Relaxed structures: LaAu2AgAl2

One point defect at a time was put into LaAu2AgAl2: Au-on-Al antisite; Ag vacancy; C interstitial. The perfect cell has 24 atoms. Its lattice was held, and the atoms relaxed.

A neutral Au-on-Al antisite in LaAu2AgAl2 (P-3m1), 24-atom cell, relaxed in r2SCAN:
24
Lattice="-4.4328 0 -7.2397 4.4328 0 -7.2397 4.4328 -7.6778 0" pbc="T T T"
La 0 -0.007 -14.461
Al 2.22 -6.398 -12.039
Al 0 -2.558 -12.015
Ag 4.433 -7.657 -10.858
Ag 2.239 -3.847 -10.858
Al 2.186 -1.295 -9.716
Au 4.433 -5.118 -9.385
Au 2.074 -6.478 -9.269
Au 6.792 -6.478 -9.269
Au 4.433 -2.399 -9.289
Au 0 -2.56 -9.239
La 4.433 -7.64 -7.284
La 2.251 -3.853 -7.255
La 6.614 -3.853 -7.255
Au 0 -5.119 -5.196
Au 4.433 -5.113 -5.206
Au -2.22 -1.284 -5.228
Au 2.22 -1.284 -5.228
Al 0 -2.564 -4.852
Al 2.212 -6.398 -4.799
Ag 0 -0.004 -3.737
Ag 2.194 -3.847 -3.618
Al 4.433 -5.082 -2.459
Al 2.247 -1.295 -2.477

A neutral Au-on-Al antisite in LaAu2AgAl2 (P-3m1), 24-atom cell, relaxed in PBEsol (doubtful: it relaxed to a cell whose proportions differ from the given one's by over 8%):
24
Lattice="-4.419 0 -7.083 4.419 0 -7.083 4.419 -7.6539 0" pbc="T T T"
La 0 -0.009 -14.147
Al 2.219 -6.375 -11.793
Al 0 -2.549 -11.778
Ag 4.419 -7.641 -10.622
Ag 2.226 -3.831 -10.622
Al -2.183 -1.291 -9.471
Al 2.183 -1.291 -9.471
Al 0 -5.069 -9.447
Au 4.419 -5.105 -9.233
Au 2.08 -6.451 -9.052
Au 6.758 -6.451 -9.052
Au 4.419 -2.409 -9.077
Au 0 -2.551 -9.016
La 4.419 -7.605 -7.128
La 2.256 -3.846 -7.104
La 6.582 -3.846 -7.104
Au 0 -5.102 -5.121
Au 4.419 -5.1 -5.096
Au -2.209 -1.277 -5.124
Au 2.209 -1.277 -5.124
Al 0 -2.56 -4.773
Al 2.2 -6.375 -4.71
Ag 0 -0.005 -3.64
Ag 2.193 -3.831 -3.539

A neutral Ag vacancy in LaAu2AgAl2 (P-3m1), 24-atom cell, relaxed in r2SCAN:
{"group": "C2/m", "cell": {"a": 14.479, "b": 8.866, "c": 10.553, "beta": 133.32}, "sites": [["Ag", "2b", 0, 0.5, 0], ["Ag", "4f", 0.25, 0.25, 0.5], ["Al", "4i", 0.0841, 0.5, 0.3335], ["Al", "4i", 0.0877, 0, 0.3266], ["Al", "8j", 0.1584, 0.2452, 0.1633], ["Au", "4i", 0.2233, 0.5, 0.668], ["Au", "4i", 0.2261, 0, 0.6663], ["Au", "8j", 0.0272, 0.249, 0.8338], ["La", "4h", 0, 0.2465, 0.5], ["La", "4i", 0.2483, 0, 0.9978]]}

A neutral Ag vacancy in LaAu2AgAl2 (P-3m1), 24-atom cell, relaxed in PBEsol (doubtful: it relaxed to a cell whose proportions differ from the given one's by over 8%):
{"group": "C2/m", "cell": {"a": 14.166, "b": 8.838, "c": 10.428, "beta": 132.78}, "sites": [["Ag", "2b", 0, 0.5, 0], ["Ag", "4f", 0.25, 0.25, 0.5], ["Al", "4i", 0.0822, 0.5, 0.3335], ["Al", "4i", 0.087, 0, 0.3272], ["Al", "8j", 0.1608, 0.2458, 0.164], ["Au", "4i", 0.221, 0.5, 0.6677], ["Au", "4i", 0.2252, 0, 0.6662], ["Au", "8j", 0.0285, 0.249, 0.8339], ["La", "4h", 0, 0.2456, 0.5], ["La", "4i", 0.248, 0, 0.9973]]}

A neutral C interstitial in LaAu2AgAl2 (P-3m1), 24-atom cell, relaxed in r2SCAN:
25
Lattice="-4.4328 0 -7.2397 4.4328 0 -7.2397 4.4328 -7.6778 0" pbc="T T T"
La 2.191 -3.806 -14.456
Ag 4.471 -7.635 -10.857
Ag 2.191 -3.812 -10.726
Al 4.443 -5.075 -9.671
Al 2.191 -1.275 -9.542
Au 2.191 -6.407 -9.396
Au -0.063 -2.536 -9.275
Au 4.445 -2.536 -9.275
Au 6.624 -6.371 -9.245
La 0.05 -7.628 -7.218
La 4.333 -7.628 -7.218
La 2.191 -3.916 -7.227
C 2.191 -6.38 -7.144
Au 2.191 -1.268 -5.263
Al 2.191 -6.389 -5.123
Au -0.084 -5.073 -5.106
Au 4.467 -5.073 -5.106
Au -2.242 -1.33 -5.025
Al 6.624 -6.417 -4.77
Al 0.001 -2.533 -4.804
Al 4.381 -2.533 -4.804
Ag 2.191 -3.886 -3.683
Ag 4.344 -7.635 -3.618
Al 2.191 -1.305 -2.572
Al 4.372 -5.075 -2.432

A neutral C interstitial in LaAu2AgAl2 (P-3m1), 24-atom cell, relaxed in PBEsol (doubtful: it relaxed to a cell whose proportions differ from the given one's by over 8%):
25
Lattice="-4.419 0 -7.083 4.419 0 -7.083 4.419 -7.6539 0" pbc="T T T"
La 2.184 -3.796 -14.152
Ag 4.442 -7.617 -10.623
Ag 2.184 -3.801 -10.507
Al 4.425 -5.065 -9.435
Al 2.184 -1.272 -9.298
Au 2.184 -6.384 -9.189
Au 6.603 -6.356 -9.054
Au -0.06 -2.531 -9.058
Au 4.429 -2.531 -9.058
La 0.053 -7.603 -7.06
La 4.315 -7.603 -7.06
La 2.184 -3.904 -7.068
C 2.185 -6.357 -6.983
Au 2.184 -1.266 -5.18
Al 2.184 -6.369 -4.958
Au -0.079 -5.056 -5.019
Au 4.447 -5.056 -5.019
Au -2.235 -1.321 -4.928
Al 6.603 -6.394 -4.718
Al -0.002 -2.523 -4.729
Al 4.37 -2.524 -4.729
Ag 2.184 -3.862 -3.595
Ag 4.346 -7.617 -3.54
Al 2.184 -1.295 -2.49
Al 4.363 -5.065 -2.352
